Relaxed structures: LaPd2Ge2

The amount of Al in strained LaPd2Ge2 was varied, by putting it in place of one Ge atom in cells of 25 and 10 atoms. In each cell the atoms and the lattice normal to the strained plane relaxed.

LaPd2Ge2 (Fmmm), under +1.6% of biaxial strain in the (110) plane (on the ordered crystal's own axes), relaxed in PBE (Quantum ESPRESSO):
{"group": "Fmmm", "cell": {"a": 6.123, "b": 6.339, "c": 10.356}, "sites": [["Ge", "8i", 0, 0, 0.3762], ["La", "4a", 0, 0, 0], ["Pd", "8f", 0.25, 0.25, 0.25]]}

Al substituting for Ge in LaPd2Ge2 (Fmmm), under +1.6% of biaxial strain in the (110) plane (on the ordered crystal's own axes), 10% Al, relaxed in PBE (Quantum ESPRESSO):
25
Lattice="2.7636 -5.4063 6.1317 6.0717 0.0045 -6.1317 7.7238 2.7067 3.0639" pbc="T T T"
Ge 7.209 -0.67 -3.064
Ge 11.071 0.662 -3.068
Pd 7.438 -2.713 -1.549
Pd 3.056 0.043 -1.515
Pd 9.129 0.041 -1.53
Ge 3.338 -2.016 -0.005
Al 9.278 -1.957 -0.001
La 6.083 -0.004 -0.001
La 12.162 0.017 -0.011
Ge 8.841 2.05 0.018
Pd 7.432 -2.736 1.528
Pd 13.496 -2.733 1.514
Pd 3.051 0.036 1.515
Pd 9.112 0.024 1.547
La 4.417 -2.71 3.048
Ge 13.236 -0.689 3.045
Ge 7.764 -4.748 3.066
La 10.496 -2.694 3.082
Ge 7.189 -0.703 3.062
La 7.724 2.684 3.074
Pd 7.429 -2.731 4.615
Pd 13.54 -2.707 4.597
Pd 9.126 -0.009 4.597
Ge 5.43 -3.322 6.131
Ge 9.386 -2.05 6.136

Al substituting for Ge in LaPd2Ge2 (Fmmm), under +1.6% of biaxial strain in the (110) plane (on the ordered crystal's own axes), 25% Al, relaxed in PBE (Quantum ESPRESSO):
10
Lattice="-6.0709 -0.0032 0 2.7644 -5.405 0 0 0 6.1013" pbc="T T T"
Ge -0.662 -3.31 0
Al -2.876 -1.956 0
La -5.998 -0.048 0
Pd -0.235 -5.354 1.524
Pd 1.352 -2.759 1.524
Ge 1.757 -4.789 3.051
La -1.688 -2.683 3.051
Ge -4.884 -0.729 3.051
Pd -0.235 -5.354 4.577
Pd 1.352 -2.759 4.577
